Relaxed structures: Ti3Ru2Cu

In Ti3Ru2Cu, a fraction x of the Cu atoms was replaced by Rh. Every composition used one cell of 12 atoms with 2 of these sites, and the atoms and the lattice relaxed.

Ti3Ru2Cu (P4/mmm), relaxed in SOGGA (VASP):
{"group": "P4/mmm", "cell": {"a": 3.038, "c": 9.094}, "sites": [["Cu", "1d", 0.5, 0.5, 0.5], ["Ru", "2h", 0.5, 0.5, 0.1685], ["Ti", "1a", 0, 0, 0], ["Ti", "2g", 0, 0, 0.3324]]}

Ti6Ru4CuRh (I4/mmm), relaxed in PBEsol (Quantum ESPRESSO):
{"group": "I4/mmm", "cell": {"a": 4.321, "c": 18.183}, "sites": [["Cu", "2b", 0, 0, 0.5], ["Rh", "2a", 0, 0, 0], ["Ru", "4e", 0, 0, 0.1663], ["Ru", "4e", 0, 0, 0.3345], ["Ti", "4d", 0, 0.5, 0.25], ["Ti", "8g", 0, 0.5, 0.0842]]}

Ti6Ru4CuRh (I4/mmm), relaxed in SOGGA (VASP):
{"group": "I4/mmm", "cell": {"a": 4.313, "c": 18.138}, "sites": [["Cu", "2b", 0, 0, 0.5], ["Rh", "2a", 0, 0, 0], ["Ru", "4e", 0, 0, 0.1663], ["Ru", "4e", 0, 0, 0.3345], ["Ti", "4d", 0, 0.5, 0.25], ["Ti", "8g", 0, 0.5, 0.0841]]}

Ti3Ru2Rh (P4/mmm), relaxed in r2SCAN (VASP):
{"group": "P4/mmm", "cell": {"a": 3.087, "c": 9.167}, "sites": [["Rh", "1d", 0.5, 0.5, 0.5], ["Ru", "2h", 0.5, 0.5, 0.1679], ["Ti", "1a", 0, 0, 0], ["Ti", "2g", 0, 0, 0.3305]]}

Ti3Ru2Rh (P4/mmm), relaxed in PBEsol (Quantum ESPRESSO):
{"group": "P4/mmm", "cell": {"a": 3.062, "c": 9.099}, "sites": [["Rh", "1d", 0.5, 0.5, 0.5], ["Ru", "2h", 0.5, 0.5, 0.1677], ["Ti", "1a", 0, 0, 0], ["Ti", "2g", 0, 0, 0.3302]]}

Ti3Ru2Rh (P4/mmm), relaxed in SOGGA (VASP):
{"group": "P4/mmm", "cell": {"a": 3.055, "c": 9.078}, "sites": [["Rh", "1d", 0.5, 0.5, 0.5], ["Ru", "2h", 0.5, 0.5, 0.1677], ["Ti", "1a", 0, 0, 0], ["Ti", "2g", 0, 0, 0.3303]]}
